Relaxed structures: PtSeTe

One point defect at a time was put into PtSeTe: Pt-on-Se antisite; Pt-on-Te antisite; Te-on-Pt antisite. The perfect cell has 27 atoms. Its lattice was held, and the atoms relaxed.

A neutral Pt-on-Se antisite in PtSeTe (P3m1), 27-atom cell, relaxed in PBEsol (VASP):
{"group": "R3m", "cell": {"a": 11.746, "c": 14.801}, "sites": [["Pt", "3a", 0, 0, 0.6631], ["Pt", "9b", 0.2214, 0.4428, 0.8898], ["Pt", "9b", 0.2222, 0.4444, 0.5578], ["Pt", "9b", 0.2222, 0.4444, 0.2283], ["Se", "3a", 0, 0, 0.3067], ["Se", "3a", 0, 0, 0.9749], ["Se", "18c", 0.0005, 0.3354, 0.6409], ["Te", "9b", 0.1045, 0.209, 0.792], ["Te", "9b", 0.1084, 0.2167, 0.4707], ["Te", "9b", 0.111, 0.222, 0.1314]]}

A neutral Pt-on-Te antisite in PtSeTe (P3m1), 27-atom cell, relaxed in PBEsol (VASP):
{"group": "R3m", "cell": {"a": 11.746, "c": 14.801}, "sites": [["Pt", "3a", 0, 0, 0.892], ["Pt", "9b", 0.108, 0.216, 0.9987], ["Pt", "9b", 0.1109, 0.2219, 0.6712], ["Pt", "9b", 0.1109, 0.2219, 0.338], ["Se", "9b", 0.2021, 0.101, 0.7635], ["Se", "9b", 0.2152, 0.1076, 0.0817], ["Se", "9b", 0.2211, 0.4423, 0.0856], ["Te", "3a", 0, 0, 0.2439], ["Te", "3a", 0, 0, 0.5771], ["Te", "18c", 0.0004, 0.3328, 0.5785]]}

A neutral Te-on-Pt antisite in PtSeTe (P3m1), 27-atom cell, relaxed in PBEsol (VASP):
{"group": "R3m", "cell": {"a": 11.746, "c": 14.801}, "sites": [["Pt", "3a", 0, 0, 0.1192], ["Pt", "3a", 0, 0, 0.7772], ["Pt", "18c", 0.0009, 0.336, 0.4469], ["Se", "9b", 0.0836, 0.5418, 0.2064], ["Se", "9b", 0.11, 0.2201, 0.8627], ["Se", "9b", 0.1104, 0.5552, 0.8657], ["Te", "3a", 0, 0, 0.4548], ["Te", "9b", 0.2144, 0.4287, 0.0141], ["Te", "9b", 0.2181, 0.109, 0.0218], ["Te", "9b", 0.2218, 0.1109, 0.685]]}
